Relaxed structures: CuBC4N4

In CuBC4N4, every Cu atom was replaced by Ag or Au. Each began in the structure of CuBC4N4, and the atoms and the lattice relaxed within its symmetry.

CuBC4N4 (P-43m), relaxed in WC (ABINIT):
{"group": "P-43m", "cell": {"a": 5.377}, "sites": [["B", "1b", 0.5, 0.5, 0.5], ["C", "4e", 0.33, 0.33, 0.33], ["Cu", "1a", 0, 0, 0], ["N", "4e", 0.2053, 0.2053, 0.2053]]}

CuBC4N4 (P-43m), relaxed in MS2 (VASP):
{"group": "P-43m", "cell": {"a": 5.394}, "sites": [["B", "1b", 0.5, 0.5, 0.5], ["C", "4e", 0.3309, 0.3309, 0.3309], ["Cu", "1a", 0, 0, 0], ["N", "4e", 0.207, 0.207, 0.207]]}

CuBC4N4 (P-43m), relaxed in OFR2 (VASP):
{"group": "P-43m", "cell": {"a": 5.384}, "sites": [["B", "1b", 0.5, 0.5, 0.5], ["C", "4e", 0.33, 0.33, 0.33], ["Cu", "1a", 0, 0, 0], ["N", "4e", 0.2046, 0.2046, 0.2046]]}

AgBC4N4 (P-43m), relaxed in MS2 (VASP):
{"group": "P-43m", "cell": {"a": 5.737}, "sites": [["Ag", "1a", 0, 0, 0], ["B", "1b", 0.5, 0.5, 0.5], ["C", "4e", 0.3408, 0.3408, 0.3408], ["N", "4e", 0.2245, 0.2245, 0.2245]]}

AgBC4N4 (P-43m), relaxed in OFR2 (VASP):
{"group": "P-43m", "cell": {"a": 5.709}, "sites": [["Ag", "1a", 0, 0, 0], ["B", "1b", 0.5, 0.5, 0.5], ["C", "4e", 0.3396, 0.3396, 0.3396], ["N", "4e", 0.2215, 0.2215, 0.2215]]}

AgBC4N4 (P-43m), relaxed in ωB97X (VASP):
{"group": "P-43m", "cell": {"a": 5.798}, "sites": [["Ag", "1a", 0, 0, 0], ["B", "1b", 0.5, 0.5, 0.5], ["C", "4e", 0.3421, 0.3421, 0.3421], ["N", "4e", 0.2278, 0.2278, 0.2278]]}

AuBC4N4 (P-43m), unstable to distortion according to a learned potential, relaxed in PBEsol (VASP):
{"group": "P-43m", "cell": {"a": 5.635}, "sites": [["Au", "1a", 0, 0, 0], ["B", "1b", 0.5, 0.5, 0.5], ["C", "4e", 0.3381, 0.3381, 0.3381], ["N", "4e", 0.219, 0.219, 0.219]]}

AuBC4N4 (P-43m), unstable to distortion according to a learned potential, relaxed in r2SCAN (VASP):
{"group": "P-43m", "cell": {"a": 5.676}, "sites": [["Au", "1a", 0, 0, 0], ["B", "1b", 0.5, 0.5, 0.5], ["C", "4e", 0.3391, 0.3391, 0.3391], ["N", "4e", 0.2215, 0.2215, 0.2215]]}

AuBC4N4 (P-43m), unstable to distortion according to a learned potential, relaxed in WC (ABINIT):
{"group": "P-43m", "cell": {"a": 5.652}, "sites": [["Au", "1a", 0, 0, 0], ["B", "1b", 0.5, 0.5, 0.5], ["C", "4e", 0.3383, 0.3383, 0.3383], ["N", "4e", 0.2197, 0.2197, 0.2197]]}

AuBC4N4 (P-43m), unstable to distortion according to a learned potential, relaxed in MS2 (VASP):
{"group": "P-43m", "cell": {"a": 5.679}, "sites": [["Au", "1a", 0, 0, 0], ["B", "1b", 0.5, 0.5, 0.5], ["C", "4e", 0.3393, 0.3393, 0.3393], ["N", "4e", 0.2217, 0.2217, 0.2217]]}

AuBC4N4 (P-43m), unstable to distortion according to a learned potential, relaxed in OFR2 (VASP):
{"group": "P-43m", "cell": {"a": 5.664}, "sites": [["Au", "1a", 0, 0, 0], ["B", "1b", 0.5, 0.5, 0.5], ["C", "4e", 0.3384, 0.3384, 0.3384], ["N", "4e", 0.2193, 0.2193, 0.2193]]}

AuBC4N4 (P-43m), unstable to distortion according to a learned potential, relaxed in ωB97X (VASP):
{"group": "P-43m", "cell": {"a": 5.757}, "sites": [["Au", "1a", 0, 0, 0], ["B", "1b", 0.5, 0.5, 0.5], ["C", "4e", 0.341, 0.341, 0.341], ["N", "4e", 0.226, 0.226, 0.226]]}

AuBC4N4 (P-43m), held on the lattice of CuBC4N4, relaxed in HSE06 (VASP):
{"group": "P-43m", "cell": {"a": 5.441}, "sites": [["Au", "1a", 0, 0, 0], ["B", "1b", 0.5, 0.5, 0.5], ["C", "4e", 0.3381, 0.3381, 0.3381], ["N", "4e", 0.2171, 0.2171, 0.2171]]}

AuBC4N4 (P-43m), held on the lattice of CuBC4N4, relaxed in PBEsol (VASP):
{"group": "P-43m", "cell": {"a": 5.374}, "sites": [["Au", "1a", 0, 0, 0], ["B", "1b", 0.5, 0.5, 0.5], ["C", "4e", 0.3374, 0.3374, 0.3374], ["N", "4e", 0.214, 0.214, 0.214]]}

AuBC4N4 (P-43m), held on the lattice of CuBC4N4, relaxed in r2SCAN (VASP):
{"group": "P-43m", "cell": {"a": 5.387}, "sites": [["Au", "1a", 0, 0, 0], ["B", "1b", 0.5, 0.5, 0.5], ["C", "4e", 0.3378, 0.3378, 0.3378], ["N", "4e", 0.2153, 0.2153, 0.2153]]}

AuBC4N4 (P-43m), held on the lattice of CuBC4N4, relaxed in MS2 (VASP):
{"group": "P-43m", "cell": {"a": 5.394}, "sites": [["Au", "1a", 0, 0, 0], ["B", "1b", 0.5, 0.5, 0.5], ["C", "4e", 0.3379, 0.3379, 0.3379], ["N", "4e", 0.2155, 0.2155, 0.2155]]}

AuBC4N4 (P-43m), held on the lattice of CuBC4N4, relaxed in OFR2 (VASP):
{"group": "P-43m", "cell": {"a": 5.384}, "sites": [["Au", "1a", 0, 0, 0], ["B", "1b", 0.5, 0.5, 0.5], ["C", "4e", 0.3376, 0.3376, 0.3376], ["N", "4e", 0.214, 0.214, 0.214]]}

AuBC4N4 (P-43m), held on the lattice of CuBC4N4, relaxed in ωB97X (VASP):
{"group": "P-43m", "cell": {"a": 5.461}, "sites": [["Au", "1a", 0, 0, 0], ["B", "1b", 0.5, 0.5, 0.5], ["C", "4e", 0.3386, 0.3386, 0.3386], ["N", "4e", 0.2187, 0.2187, 0.2187]]}
